Relaxed structures: LaCoSi2

In LaCoSi2, every La atom was replaced by Y, Ce or Pr. Each began in the structure of LaCoSi2, and the atoms and the lattice relaxed within its symmetry.

LaCoSi2 (Cmcm), spin-polarized, relaxed in rVV10 (our DFT code):
{"group": "Cmcm", "cell": {"a": 4.199, "b": 17.146, "c": 4.071}, "sites": [["Co", "4c", 0, 0.2499, 0.25], ["La", "4c", 0, 0.107, 0.75], ["Si", "4c", 0, 0.3121, 0.75], ["Si", "4c", 0, 0.4619, 0.75]]}

YCoSi2 (Cmcm), relaxed in PBEsol (VASP):
{"group": "Cmcm", "cell": {"a": 3.879, "b": 16.633, "c": 3.886}, "sites": [["Co", "4c", 0, 0.2509, 0.75], ["Si", "4c", 0, 0.3177, 0.25], ["Si", "4c", 0, 0.4619, 0.25], ["Y", "4c", 0, 0.1052, 0.25]]}

YCoSi2 (Cmcm), relaxed in rVV10 (our DFT code):
{"group": "Cmcm", "cell": {"a": 3.946, "b": 16.789, "c": 3.941}, "sites": [["Co", "4c", 0, 0.2508, 0.75], ["Si", "4c", 0, 0.3182, 0.25], ["Si", "4c", 0, 0.4624, 0.25], ["Y", "4c", 0, 0.1052, 0.25]]}

YCoSi2 (Cmcm), relaxed in r2SCAN (our DFT code):
{"group": "Cmcm", "cell": {"a": 3.918, "b": 16.701, "c": 3.903}, "sites": [["Co", "4c", 0, 0.2508, 0.75], ["Si", "4c", 0, 0.3175, 0.25], ["Si", "4c", 0, 0.4622, 0.25], ["Y", "4c", 0, 0.1057, 0.25]]}

CeCoSi2 (Cmcm), spin-polarized, relaxed in PBEsol (VASP):
{"group": "Cmcm", "cell": {"a": 3.987, "b": 16.437, "c": 3.979}, "sites": [["Ce", "4c", 0, 0.1073, 0.25], ["Co", "4c", 0, 0.2498, 0.75], ["Si", "4c", 0, 0.3163, 0.25], ["Si", "4c", 0, 0.4628, 0.25]]}

CeCoSi2 (Cmcm), spin-polarized, relaxed in rVV10 (our DFT code):
{"group": "Cmcm", "cell": {"a": 4.084, "b": 16.595, "c": 4.047}, "sites": [["Ce", "4c", 0, 0.1074, 0.75], ["Co", "4c", 0, 0.2497, 0.25], ["Si", "4c", 0, 0.3162, 0.75], ["Si", "4c", 0, 0.4632, 0.75]]}

YCoSi2 (Cmcm), held on the lattice of LaCoSi2, spin-polarized, relaxed in PBEsol (VASP):
{"group": "Cmcm", "cell": {"a": 4.107, "b": 16.921, "c": 4.006}, "sites": [["Co", "4c", 0, 0.2504, 0.25], ["Si", "4c", 0, 0.3135, 0.75], ["Si", "4c", 0, 0.4611, 0.75], ["Y", "4c", 0, 0.1083, 0.75]]}

YCoSi2 (Cmcm), held on the lattice of LaCoSi2, spin-polarized, relaxed in rVV10 (our DFT code):
{"group": "Cmcm", "cell": {"a": 4.199, "b": 17.144, "c": 4.071}, "sites": [["Co", "4c", 0, 0.2505, 0.25], ["Si", "4c", 0, 0.3135, 0.75], ["Si", "4c", 0, 0.4615, 0.75], ["Y", "4c", 0, 0.1096, 0.75]]}

YCoSi2 (Cmcm), held on the lattice of LaCoSi2, spin-polarized, relaxed in r2SCAN (our DFT code):
{"group": "Cmcm", "cell": {"a": 4.192, "b": 16.954, "c": 4.061}, "sites": [["Co", "4c", 0, 0.2508, 0.25], ["Si", "4c", 0, 0.3119, 0.75], ["Si", "4c", 0, 0.4614, 0.75], ["Y", "4c", 0, 0.1111, 0.75]]}
